Nb3Co3B (Fd-3m)

The starting structure is that of Nb3Cr3C (Fd-3m), with Cr replaced by Co, and C replaced by B.

Method
VASP relaxed the atoms and the lattice in PBE, with PBE PAW potentials (B, Co, Nb_pv), a 520 eV cutoff, Gaussian smearing of 0.1 eV and 4×4×4 k-points along the computed cell's own vectors. The spins are collinear and spin–orbit coupling is left out, so no moment has an orbital part. An atom's moment is the part within a sphere round it, so the atoms' moments needn't add up to the cell's. In a test, such moments on V to Ni lay typically 0.2 to 0.4 μB from measured ordered moments. In a test, a search of spin orders like the one below ended with antiparallel spins for three in four known antiferromagnets, and with parallel ones for seven in eight ferromagnets.

Computing times, on virtual CPUs of a shared server
Method | k-points | Work | Runs | Total CPU time
PBE (VASP) | 4×4×4 | 1 cell of 28 atoms, relaxed | 4 | 4.6 h
A total includes any relaxation, mostly from another method's geometry, and further runs for band edges, spin states, other properties or references, whose cells and meshes can differ.

The PBE formation energy is against the pure elements, each relaxed by the same method, and has no fitted corrections. In a test on known compounds, such values lay typically 0.05 eV per atom from measured enthalpies, and over 0.18 in one case of ten. It doesn't show whether the crystal is stable against other compounds.

Results
Net spin moment of the 28-atom cell: PBE gives 6.41 μB
Formation energy: PBE gives −0.200 eV/atom
Volume: PBE gives 13.44 Å³ per atom

In PBE the state given has parallel spins, and no gap or one of under 0.1 eV. Its spins started with sizes of 2.5 μB on Co. The crystal was first relaxed from a start with parallel spins, and two other patterns of signs were then tried at that geometry. The first state is the one given. The nearest other had no atom with a moment of 0.1 μB or more, with a net moment of 0.00 μB for this cell, and lay 27 meV per atom of Co above it. An order that wasn't tried may lie lower. The relaxation kept the symmetry of the atoms and their starting spins. Any distortions of under 0.02 Å were then averaged out.

Structure
The crystal is cubic (Fd-3m). Its 28-atom cell in JSON:
{"lattice_angstrom": [[0.0, 5.7297, 5.7297], [5.7297, 0.0, 5.7297], [5.7297, 5.7297, 0.0]], "species": ["B", "B", "B", "B", "Co", "Co", "Co", "Co", "Co", "Co", "Co", "Co", "Co", "Co", "Co", "Co", "Nb", "Nb", "Nb", "Nb", "Nb", "Nb", "Nb", "Nb", "Nb", "Nb", "Nb", "Nb"], "fractional": [[0.125, 0.125, 0.625], [0.625, 0.125, 0.125], [0.125, 0.625, 0.125], [0.125, 0.125, 0.125], [0.625, 0.625, 0.125], [0.7278, 0.4241, 0.4241], [0.4241, 0.7278, 0.4241], [0.8259, 0.8259, 0.8259], [0.8259, 0.5222, 0.8259], [0.8259, 0.8259, 0.5222], [0.5222, 0.8259, 0.8259], [0.4241, 0.4241, 0.4241], [0.625, 0.125, 0.625], [0.125, 0.625, 0.625], [0.625, 0.625, 0.625], [0.4241, 0.4241, 0.7278], [0.0441, 0.0441, 0.4559], [0.4559, 0.4559, 0.0441], [0.2059, 0.2059, 0.7941], [0.7941, 0.2059, 0.2059], [0.2059, 0.7941, 0.7941], [0.7941, 0.7941, 0.2059], [0.0441, 0.4559, 0.0441], [0.7941, 0.2059, 0.7941], [0.4559, 0.0441, 0.4559], [0.4559, 0.0441, 0.0441], [0.2059, 0.7941, 0.2059], [0.0441, 0.4559, 0.4559]]}

Spin moments in μB, in the same order of atoms:
PBE: 0.00 0.00 0.00 0.00 1.03 0.51 0.51 0.51 0.51 0.51 0.51 0.51 1.03 1.03 1.03 0.51 −0.12 −0.12 −0.12 −0.12 −0.12 −0.12 −0.12 −0.12 −0.12 −0.12 −0.12 −0.12